Relaxed structures: Sn2CGe

One point defect at a time was put into Sn2CGe: Sn vacancy (3-fold site); Ge vacancy. The perfect cell has 28 atoms. Its lattice was held, and the atoms relaxed.

A neutral Sn vacancy (3-fold site) in Sn2CGe (R3m), 28-atom cell, relaxed in PBE:
{"group": "R3", "cell": {"a": 10.49, "c": 20.14}, "sites": [["C", "3a", 0, 0, 0.7488], ["C", "9b", 0.0458, 0.6082, 0.0852], ["C", "9b", 0.1382, 0.4347, 0.7505], ["Ge", "3a", 0, 0, 0.2811], ["Ge", "9b", 0.0536, 0.8107, 0.9189], ["Ge", "9b", 0.1391, 0.4256, 0.2509], ["Sn", "3a", 0, 0, 0.8582], ["Sn", "9b", 0.0363, 0.8031, 0.0521], ["Sn", "9b", 0.0476, 0.8089, 0.521], ["Sn", "9b", 0.1451, 0.4326, 0.3865], ["Sn", "9b", 0.16, 0.4517, 0.8601]]}

A neutral Ge vacancy in Sn2CGe (R3m), 28-atom cell, relaxed in PBE:
{"group": "R3", "cell": {"a": 10.49, "c": 20.14}, "sites": [["C", "3a", 0, 0, 0.7512], ["C", "9b", 0.0505, 0.8083, 0.4184], ["C", "9b", 0.1444, 0.4332, 0.7512], ["Ge", "9b", 0.0646, 0.8119, 0.9182], ["Ge", "9b", 0.1447, 0.4149, 0.253], ["Sn", "3a", 0, 0, 0.3735], ["Sn", "3a", 0, 0, 0.8619], ["Sn", "9b", 0.0454, 0.8059, 0.0519], ["Sn", "9b", 0.0621, 0.8167, 0.5281], ["Sn", "9b", 0.1415, 0.4272, 0.388], ["Sn", "9b", 0.1767, 0.4752, 0.8614]]}
